Ti2Fe4GeC (R-3m)

This crystal was modelled from Ti2Fe4SnC (R-3m; itself made from TiFe2Sn by substitution) by replacing Sn by Ge.

How was it computed?
The geometry is from PBEsol (VASP, 520 eV cutoff) under symmetry constraints. Values from the machine-learned potential PET-OMat-S follow a separate relaxation.

Computing times, on virtual CPUs of a shared server
Method | k-points | One run
PBEsol (VASP) | 11×11×11 | 3.2 min on 2 CPUs
PET-OMat-S | n/a | under 1 s on 1 CPU
One run is the wall time to compute the 8-atom cell from scratch, at fixed geometry with those k-points, plus any analysis of its bands, orbitals and charges, which differs between methods.

A machine-learned potential finds that this structure, once disturbed, distorts and gains at least 282 meV per atom. The properties listed below are for a state with no moment on Fe. The formation energy's elemental references include diamond-cubic C.

Where are the atoms?
{"space_group": "R-3m (No. 166, hexagonal axes)", "abc_angstrom": [3.933, 3.933, 18.979], "angles": [90, 90, 120], "sites": [["C", "3b", 0, 0, 0.5], ["Ti", "6c", 0, 0, 0.2467], ["Fe", "6c", 0, 0, 0.1284], ["Fe", "6c", 0, 0, 0.3812], ["Ge", "3a", 0, 0, 0]]}

What is known of its stability?
At 0 K, PET-OMat-S finds it unstable, with imaginary vibration at the zone centre (down to 270i cm⁻¹).

What does the calculation predict?
Property | PBEsol | PET-OMat-S
Formation energy (eV/atom) | −0.068 | 0.030
Volume per atom (Å³) | 10.59 | 10.98
Bulk modulus (GPa) | n/a | 215

It has no band gap in PBEsol.